Computed properties of MgCd2Bi2 (P-3m1)

MgCd2Bi2 was modelled from MgCd2As2 (P-3m1) by replacing As by Bi.

The geometry is from r2SCAN (VASP, 450 eV cutoff) under symmetry constraints. Single-point runs followed with TASK (VASP). Values from PBEsol (VASP) and the machine-learned potential MACE-MPA-0 follow a separate relaxation.

Computing times, on virtual CPUs of a shared AMD EPYC server
Method | k-points | One run
r2SCAN (VASP) | 11×11×6 | not given
r2SCAN (GPAW) | 11×11×6 | 4.4 min on 8 CPUs
PBEsol (VASP) | 11×11×6 | not given
r2SCAN+rVV10 (VASP) | 11×11×6 | not given
TASK (VASP) | 11×11×6 | not given
HSE06 (VASP) | 10×10×6 | not given
sX-LDA (VASP) | 6×6×3 | not given
MACE-MPA-0 | n/a | under 1 s on 1 CPU
One run is the wall time to compute the 5-atom cell from scratch, at fixed geometry with those k-points, plus any analysis of its bands, orbitals and charges, which differs between methods. HSE06 (VASP) takes its exact exchange from every second k-point along each axis.

A machine-learned potential finds that this structure, once disturbed, distorts and gains at least 16 meV per atom. TASK is a meta-GGA for band gaps, whose exchange depends strongly on the kinetic energy density, with LDA correlation. The density of states is a broadened average over interpolated bands, and can be 20% or more from the value at the Fermi level itself.

data_MgCd2Bi2
_symmetry_space_group_name_H-M 'P-3m1'
_symmetry_Int_Tables_number 164
_cell_length_a 4.659
_cell_length_b 4.659
_cell_length_c 7.588
_cell_angle_alpha 90
_cell_angle_beta 90
_cell_angle_gamma 120
loop_
_atom_site_label
_atom_site_fract_x
_atom_site_fract_y
_atom_site_fract_z
Mg1 0 0 0
Bi1 0.6667 0.3333 0.2096
Cd1 0.3333 0.6667 0.3876

At 0 K, PBEsol finds no imaginary vibration at the zone centre, though MACE-MPA-0 finds a vibration that is very soft or unstable.

Formation energy (eV/atom): r2SCAN gives −0.070, PBEsol gives −0.029, MACE-MPA-0 gives −0.046
Volume per atom (Å³): r2SCAN gives 28.52, PBEsol gives 27.82, MACE-MPA-0 gives 29.43
Bulk modulus (GPa): PBEsol gives 43, MACE-MPA-0 gives 36
Density of states at E_F (states/eV per atom): r2SCAN gives 0.22, PBEsol gives 0.29, TASK gives 0.09
Shear modulus (GPa): PBEsol gives 6, MACE-MPA-0 gives 12
Highest phonon at Γ (cm⁻¹): PBEsol gives 154, MACE-MPA-0 gives 136

It has no band gap in r2SCAN. It has none in HSE06 either.